Relaxed structures: InSbTe3

One point defect at a time was put into a sheet of InSbTe3: Te vacancy (next to 2 In and 1 Sb); Te vacancy (next to 3 In and 3 Sb); Sb vacancy. The perfect cell has 20 atoms. Its lattice was held, and the atoms relaxed.

A sheet of InSbTe3, relaxed in PBEsol (VASP):
20
Lattice="7.226 4.2489 0 -7.226 4.2489 0 0 0 20.2055" pbc="T T F"
Te 2.404 2.124 6.542
Te -1.204 4.249 6.51
Te 6.022 4.249 6.51
Te 2.404 6.373 6.542
In -3.649 4.249 8.135
In 3.577 4.249 8.135
Sb -0.018 2.124 8.161
Sb -0.018 6.373 8.161
Te -2.569 2.124 10.066
Te -6.006 4.249 10.14
Te 1.22 4.249 10.14
Te -2.569 6.373 10.066
Sb -1.33 4.249 12.045
Sb 5.896 4.249 12.045
In 2.301 2.124 12.07
In 2.301 6.373 12.07
Te -0.145 2.124 13.695
Te -3.752 4.249 13.664
Te 3.474 4.249 13.664
Te -0.145 6.373 13.695

A neutral Te vacancy (next to 2 In and 1 Sb) in a sheet of InSbTe3, 20-atom cell, relaxed in PBEsol (VASP):
19
Lattice="7.226 4.2489 0 -7.226 4.2489 0 0 0 20.2055" pbc="T T F"
Te 2.319 2.117 6.523
Te -1.324 4.249 6.485
Te 5.786 4.249 6.496
Te 2.319 6.381 6.523
Sb -0.119 2.064 8.064
In -3.728 4.249 8.138
Sb -0.119 6.433 8.064
In 3.412 4.249 8.242
Te -5.99 4.249 10.121
Te 1.052 4.249 10.129
Te -2.49 2.185 10.197
Te -2.49 6.312 10.197
In 2.337 2.302 11.881
In 2.337 6.195 11.881
Sb 6.016 4.249 12.071
Sb -1.221 4.249 12.197
Te 0.119 2.077 13.717
Te 3.604 4.249 13.71
Te 0.119 6.421 13.717

A neutral Te vacancy (next to 3 In and 3 Sb) in a sheet of InSbTe3, 20-atom cell, relaxed in PBEsol (VASP):
19
Lattice="7.226 4.2489 0 -7.226 4.2489 0 0 0 20.2055" pbc="T T F"
Te 2.363 2.074 6.548
Te 5.819 4.249 6.477
Te 2.363 6.424 6.548
Te -0.884 4.249 6.705
In -3.461 4.249 7.972
Sb -0.026 1.926 8.248
In 3.436 4.249 8.165
Sb -0.026 6.572 8.248
Te -2.676 2.171 10.042
Te -2.676 6.327 10.042
Te 1.114 4.249 10.134
Sb -1.419 4.249 11.978
Sb 5.997 4.249 11.998
In 2.344 2.281 12.105
In 2.344 6.216 12.105
Te -3.876 4.249 13.581
Te -0.136 2.152 13.657
Te 3.738 4.249 13.704
Te -0.136 6.346 13.657

A neutral Sb vacancy in a sheet of InSbTe3, 20-atom cell, relaxed in PBEsol (VASP):
19
Lattice="7.226 4.2489 0 -7.226 4.2489 0 0 0 20.2055" pbc="T T F"
Te 2.006 2.279 6.499
Te 2.006 6.219 6.499
Te -1.405 4.249 6.718
Te 5.849 4.249 6.676
In -4.046 4.249 7.727
In 3.455 4.249 8.214
Sb -0.153 2.141 8.415
Sb -0.153 6.356 8.415
Te -5.814 4.249 10.025
Te -2.852 2.155 10.167
Te 1.182 4.249 10.158
Te -2.852 6.343 10.167
Sb 5.978 4.249 11.726
In 2.774 1.997 12.649
In 2.774 6.501 12.649
Te 0 2.548 12.651
Te 0 5.95 12.651
Te 4.046 4.249 13.883
Te -3.269 4.249 14.111
